Relaxed structures: Sc2CF2

In Sc2CF2, every F atom was replaced by H or Cl. Each began in the structure of Sc2CF2, and the atoms and the lattice relaxed within its symmetry.

Sc2CF2 (P-3m1), relaxed in r2SCAN+D3(BJ) (our DFT code):
{"group": "P-3m1", "cell": {"a": 3.295, "c": 6.469}, "sites": [["C", "1a", 0, 0, 0], ["F", "2d", "1/3", "2/3", 0.6383], ["Sc", "2d", "1/3", "2/3", 0.1942]]}

Sc2CF2 (P-3m1), relaxed in HSE06+D3(BJ) (our DFT code):
{"group": "P-3m1", "cell": {"a": 3.271, "c": 6.501}, "sites": [["C", "1a", 0, 0, 0], ["F", "2d", "1/3", "2/3", 0.6408], ["Sc", "2d", "1/3", "2/3", 0.1917]]}

Sc2CH2 (P-3m1), relaxed in rVV10 (our DFT code):
{"group": "P-3m1", "cell": {"a": 3.378, "c": 5.514}, "sites": [["C", "1a", 0, 0, 0], ["H", "2d", "1/3", "2/3", 0.6111], ["Sc", "2d", "1/3", "2/3", 0.2257]]}

Sc2CH2 (P-3m1), relaxed in LDA (GPAW):
{"group": "P-3m1", "cell": {"a": 3.304, "c": 5.39}, "sites": [["C", "1a", 0, 0, 0], ["H", "2d", "1/3", "2/3", 0.6117], ["Sc", "2d", "1/3", "2/3", 0.2264]]}

Sc2CH2 (P-3m1), relaxed in HSE06+D3(BJ) (our DFT code):
{"group": "P-3m1", "cell": {"a": 3.319, "c": 5.407}, "sites": [["C", "1a", 0, 0, 0], ["H", "2d", "1/3", "2/3", 0.6104], ["Sc", "2d", "1/3", "2/3", 0.2259]]}

Sc2CCl2 (P-3m1), relaxed in r2SCAN+D3(BJ) (our DFT code):
{"group": "P-3m1", "cell": {"a": 3.424, "c": 8.85}, "sites": [["C", "1a", 0, 0, 0], ["Cl", "2d", "1/3", "2/3", 0.6739], ["Sc", "2d", "1/3", "2/3", 0.1386]]}

Sc2CH2 (P-3m1), held on the lattice of Sc2CF2, relaxed in r2SCAN+D3(BJ) (our DFT code):
{"group": "P-3m1", "cell": {"a": 3.295, "c": 6.469}, "sites": [["C", "1a", 0, 0, 0], ["H", "2d", "1/3", "2/3", 0.6468], ["Sc", "2d", "1/3", "2/3", 0.1964]]}

Sc2CH2 (P-3m1), held on the lattice of Sc2CF2, relaxed in rVV10 (our DFT code):
{"group": "P-3m1", "cell": {"a": 3.319, "c": 6.615}, "sites": [["C", "1a", 0, 0, 0], ["H", "2d", "1/3", "2/3", 0.6528], ["Sc", "2d", "1/3", "2/3", 0.1934]]}

Sc2CH2 (P-3m1), held on the lattice of Sc2CF2, relaxed in HSE06+D3(BJ) (our DFT code):
{"group": "P-3m1", "cell": {"a": 3.271, "c": 6.502}, "sites": [["C", "1a", 0, 0, 0], ["H", "2d", "1/3", "2/3", 0.648], ["Sc", "2d", "1/3", "2/3", 0.194]]}

Sc2CH2 (P-3m1), held on the lattice of Sc2CF2, relaxed in LDA (CP2K):
{"group": "P-3m1", "cell": {"a": 3.254, "c": 6.332}, "sites": [["C", "1a", 0, 0, 0], ["H", "2d", "1/3", "2/3", 0.6437], ["Sc", "2d", "1/3", "2/3", 0.1999]]}
